Crystal record: ZrLiSi (P-6m2)

ZrLiSi was derived from ZrZnSi (P-6m2) by replacing Zn by Li.

r2SCAN: meta-GGA DFT (our DFT code), gave the structure
HSE06: hybrid DFT (our DFT code), relaxed for itself

Computing times, on virtual CPUs of a shared AMD EPYC server
Method | k-points | One run
r2SCAN (our DFT code) | 11×11×10 | 28 s on 1 CPU
OFR2 (VASP) | 11×11×10 | not given
r2SCAN (our DFT code, second run) | 11×11×10 | 20 s on 1 CPU
HISS (our DFT code) | 9×9×8 | 54 s on 2 CPUs
HSE06 (our DFT code) | 9×9×8 | 42 s on 2 CPUs
RPA@r2SCAN (VASP) | n/a | not given
One run is the wall time to compute the 3-atom cell from scratch, at fixed geometry with those k-points, plus any analysis of its bands, orbitals and charges, which differs between methods. The RPA's time for a cell covers about twenty starts of its program, on the primitive cell and several k-meshes, which count as one run.

The plasma energy is the unscreened one, from the bands' slopes on the Fermi surface, which was sampled on a fine grid of its own, and not on the k-mesh. It is not the plasmon's energy, which is shifted by transitions between bands. Among metals that have been measured, Drude fits to optical data mostly come within 10% of such values for simple and noble metals. They are up to about 40% lower for transition metals and their compounds, and lower still for strongly correlated ones. The mean over directions is a root mean square, and can be far from the value in any one direction: here the values in the basal plane and along c differ by a factor of up to 1.6. The product ρλ of resistivity and mean free path follows from the Fermi surface alone, which was sampled on a fine grid of its own, and not on the k-mesh. It assumes one mean free path λ for all electrons, and gives neither ρ nor λ by itself. The smaller it is, the less resistivity a thin film's or wire's surfaces add. As a guide to real films it is rough: among metals that have been measured, fits to resistivity against thickness match it for some, and are larger for most, at times tenfold. The mean over directions is a harmonic one, and can be far from the value in any one direction: here the values in the basal plane and along c differ by a factor of up to 3.0. HSE06 tends to make a metal's bands too wide and its moments too large, so a GGA is often nearer to measurement.

Formation energy (eV/atom): r2SCAN gives −0.454, HSE06 gives −0.480
Volume per atom (Å³): r2SCAN gives 16.11, HSE06 gives 15.90
Drude plasma energy (mean over directions), in eV: r2SCAN gives 3.09
Resistivity times mean free path, ρλ (mean over directions), in 10⁻¹⁶ Ω m²: r2SCAN gives 17.4

It has no band gap in r2SCAN, and the states at the Fermi level are mainly Zr d. It has none in HISS or HSE06 either.

At 0 K, PBEsol in our DFT code finds an imaginary vibration in a supercell of 192 atoms, which may only come from too few k-points, though the hybrid HISS in our DFT code finds no imaginary vibration at the zone centre. The RPA's numerical error is about 5 meV per atom in a crystal with a clear gap and 15 in one without, or at times three times that, so it doesn't resolve smaller differences. In RPA@r2SCAN (VASP), at the r2SCAN geometry, this crystal's formation energy from the elements is −0.426 eV/atom.

The crystal is hexagonal (P-6m2). Its primitive cell in extended XYZ format, in Å:
3
Lattice="4.1708 0 0 -2.0854 3.612 0 0 0 3.209" pbc="T T T"
Si 2.085 1.204 1.605
Li 0 2.408 1.605
Zr 0 0 0